Relaxed structures: Pt2Si

Films of Pt2Si with (010) faces were cut to different thicknesses. Each has the bulk's composition, and bare surfaces. The in-plane lattice was held at the bulk's, and all atoms relaxed.

The (010) surface of Pt2Si (Pnma), 3.6 Å film, relaxed in PBEsol (VASP):
12
Lattice="7.4008 0 0 0 6.4471 0 0 0 14.8224" pbc="T T F"
Pt 3.102 0.702 6.381
Pt 0.598 3.926 6.381
Si 0.871 1.592 6.669
Si 2.83 4.815 6.669
Pt 6.211 0.39 6.818
Pt 4.89 3.614 6.818
Pt 2.511 2.833 8.004
Pt 1.189 6.057 8.004
Si 4.571 1.632 8.153
Si 6.53 4.855 8.153
Pt 6.803 2.521 8.441
Pt 4.299 5.745 8.441

The (010) surface of Pt2Si (Pnma), 5.5 Å film, relaxed in PBEsol (VASP):
18
Lattice="7.4008 0 0 0 6.4471 0 0 0 16.6448" pbc="T T F"
Pt 3.111 0.855 6.497
Si 0.927 1.692 6.453
Pt 0.589 4.079 6.497
Si 2.774 4.916 6.453
Pt 6.525 0.209 6.741
Pt 4.576 3.432 6.741
Si 4.542 1.587 8.322
Pt 6.741 2.419 8.322
Pt 2.259 2.825 8.322
Si 6.559 4.811 8.322
Pt 4.36 5.642 8.322
Pt 1.441 6.049 8.322
Pt 6.525 0.209 9.904
Pt 4.576 3.432 9.904
Pt 3.111 0.855 10.148
Pt 0.589 4.079 10.148
Si 0.927 1.692 10.191
Si 2.774 4.916 10.191

The (010) surface of Pt2Si (Pnma), 7.3 Å film, relaxed in PBEsol (VASP):
24
Lattice="7.4008 0 0 0 6.4471 0 0 0 18.4671" pbc="T T F"
Pt 3.136 0.609 6.388
Pt 0.564 3.832 6.388
Si 0.917 1.487 6.542
Si 2.784 4.71 6.542
Pt 6.254 0.242 6.766
Pt 4.847 3.465 6.766
Si 4.583 1.5 8.107
Pt 2.425 2.789 8.095
Si 6.518 4.724 8.107
Pt 1.275 6.013 8.095
Pt 6.839 2.273 8.461
Pt 4.263 5.496 8.461
Pt 3.138 0.951 10.006
Pt 0.562 4.174 10.006
Pt 6.125 0.434 10.372
Si 0.883 1.723 10.36
Pt 4.976 3.658 10.372
Si 2.818 4.947 10.36
Pt 2.554 2.982 11.701
Pt 1.146 6.206 11.701
Si 4.617 1.737 11.925
Si 6.484 4.96 11.925
Pt 6.837 2.615 12.08
Pt 4.265 5.839 12.08
